Relaxed structures: Zr2MnRh

In Zr2MnRh, a fraction x of the Mn atoms was replaced by Fe. Every composition used one cell of 12 atoms with 3 of these sites, and the atoms and the lattice relaxed.

Zr2MnRh (P4/mmm), relaxed in r2SCAN (our DFT code):
{"group": "P4/mmm", "cell": {"a": 3.224, "c": 6.449}, "sites": [["Mn", "1c", 0.5, 0.5, 0], ["Rh", "1d", 0.5, 0.5, 0.5], ["Zr", "2g", 0, 0, 0.2391]]}

Zr2MnRh (started in P4/mmm), relaxed in HSE06 (our DFT code):
{"group": "Cmmm", "cell": {"a": 4.552, "b": 4.555, "c": 6.438}, "sites": [["Mn", "2b", 0, 0.5, 0], ["Rh", "2c", 0, 0.5, 0.5], ["Zr", "4k", 0, 0, 0.2383]]}

Zr2MnRh (started in P4/mmm), relaxed in AM05 (SIESTA):
{"group": "Cmmm", "cell": {"a": 4.509, "b": 4.511, "c": 6.407}, "sites": [["Mn", "2b", 0, 0.5, 0], ["Rh", "2c", 0, 0.5, 0.5], ["Zr", "4k", 0, 0, 0.2388]]}

Zr6Mn2FeRh3 (Cmmm), relaxed in PBEsol (our DFT code) (doubtful: it relaxed to a cell whose proportions differ from the given one's by over 8%):
{"group": "Cmmm", "cell": {"a": 4.504, "b": 13.516, "c": 6.419}, "sites": [["Fe", "2b", 0, 0.5, 0], ["Mn", "4i", 0, 0.1661, 0], ["Rh", "2c", 0, 0.5, 0.5], ["Rh", "4j", 0, 0.1664, 0.5], ["Zr", "4k", 0, 0, 0.24], ["Zr", "8n", 0, 0.3332, 0.2398]]}

Zr6Mn2FeRh3 (Cmmm), relaxed in HSE06 (our DFT code):
{"group": "Cmmm", "cell": {"a": 4.57, "b": 13.703, "c": 6.392}, "sites": [["Fe", "2b", 0, 0.5, 0], ["Mn", "4i", 0, 0.1657, 0], ["Rh", "2c", 0, 0.5, 0.5], ["Rh", "4j", 0, 0.166, 0.5], ["Zr", "4k", 0, 0, 0.2415], ["Zr", "8n", 0, 0.3325, 0.2409]]}

Zr6Mn2FeRh3 (Cmmm), relaxed in AM05 (SIESTA):
{"group": "Cmmm", "cell": {"a": 4.5, "b": 13.5, "c": 6.427}, "sites": [["Fe", "2b", 0, 0.5, 0], ["Mn", "4i", 0, 0.1661, 0], ["Rh", "2c", 0, 0.5, 0.5], ["Rh", "4j", 0, 0.1665, 0.5], ["Zr", "4k", 0, 0, 0.2397], ["Zr", "8n", 0, 0.3333, 0.2396]]}

Zr6MnFe2Rh3 (Cmmm), spin-polarized, relaxed in PBEsol (our DFT code) (doubtful: it relaxed to a cell whose proportions differ from the given one's by over 8%):
{"group": "Cmmm", "cell": {"a": 4.515, "b": 13.547, "c": 6.401}, "sites": [["Fe", "4i", 0, 0.1668, 0], ["Mn", "2b", 0, 0.5, 0], ["Rh", "2c", 0, 0.5, 0.5], ["Rh", "4j", 0, 0.1666, 0.5], ["Zr", "4k", 0, 0, 0.2397], ["Zr", "8n", 0, 0.3335, 0.2399]]}

Zr2FeRh (Cmmm), spin-polarized, relaxed in r2SCAN (our DFT code):
{"group": "Cmmm", "cell": {"a": 4.586, "b": 4.587, "c": 6.468}, "sites": [["Fe", "2b", 0, 0.5, 0], ["Rh", "2c", 0, 0.5, 0.5], ["Zr", "4k", 0, 0, 0.2413]]}

Zr2FeRh (Cmmm), spin-polarized, relaxed in PBEsol (our DFT code) (doubtful: it relaxed to a cell whose proportions differ from the given one's by over 8%):
{"group": "Cmmm", "cell": {"a": 4.522, "b": 4.524, "c": 6.39}, "sites": [["Fe", "2b", 0, 0.5, 0], ["Rh", "2c", 0, 0.5, 0.5], ["Zr", "4k", 0, 0, 0.2403]]}

Zr2FeRh (Cmmm), spin-polarized, relaxed in HSE06 (our DFT code) (doubtful):
{"group": "Cmmm", "cell": {"a": 4.598, "b": 4.599, "c": 6.638}, "sites": [["Fe", "2b", 0, 0.5, 0], ["Rh", "2c", 0, 0.5, 0.5], ["Zr", "4k", 0, 0, 0.2485]]}
